Crystal record: Sr5CaAg4Hg2 (C2/m)

This crystal was derived from Ca3Ag2Zn (Cmmm) by replacing 83.3% of the Ca by Sr in an ordered pattern, then replacing Zn by Hg.

Method
The DFT code relaxed the cell in r2SCAN, with the DFT code's soft PAW datasets, plane waves to 500 eV, Gaussian smearing of 0.1 eV. A copy was also relaxed with the hybrid HSE06 and PBEsol.

Computing times, on virtual CPUs of a shared AMD EPYC server
Method | k-points | One run
r2SCAN | 5×5×4 | 2.6 min on 1 CPU
PBEsol | 5×5×4 | 2.1 min on 1 CPU
r2SCAN+SOC | 5×5×4 | 2.4 min on 4 CPUs
HSE03 | 5×5×4 | 4.5 min on 8 CPUs
HSE06 | 5×5×4 | 4.3 min on 8 CPUs
One run is the wall time to compute the 12-atom cell from scratch, at fixed geometry with those k-points, plus any analysis of its bands, orbitals and charges, which differs between methods.

HSE06 tends to make a metal's bands too wide and its moments too large, so a GGA is often nearer to measurement. The density of states is a broadened average over interpolated bands, and can be 20% or more from the value at the Fermi level itself.

Structure
The crystal is monoclinic (C2/m). Its primitive cell in fractional coordinates:
a, b, c = 6.709, 6.709, 8.756 Å; α, β, γ = 105.01°, 74.99°, 109.58°
Sr 0 0 0
Sr 0.1651 0.8349 0.3354
Sr 0.6676 0.3324 0.3338
Sr 0.3324 0.6676 0.6662
Sr 0.8349 0.1651 0.6646
Ca 0.5 0.5 0
Hg 0.5 0 0
Hg 0 0.5 0
Ag 0.3422 0.1801 0.6765
Ag 0.8199 0.6578 0.6765
Ag 0.6578 0.8199 0.3235
Ag 0.1801 0.3422 0.3235

Properties
Property | Method and value
Formation energy (eV/atom) | r2SCAN gives −0.340, HSE06 gives −0.313, PBEsol gives −0.338
Volume per atom (Å³) | r2SCAN gives 29.35, HSE06 gives 30.68, PBEsol gives 28.17
Bulk modulus (GPa) | PBEsol gives 34
Density of states within 0.4 eV of E_F (states/eV per atom) | r2SCAN gives 0.71, HSE06 gives 0.67, PBEsol gives 0.72
Shear modulus (GPa) | PBEsol gives 16
Debye temperature from elasticity (K) | PBEsol gives 170

It has no band gap in r2SCAN. It has none in HSE03 or HSE06 either.

Stability
At 0 K, r2SCAN finds no imaginary vibration at the zone centre.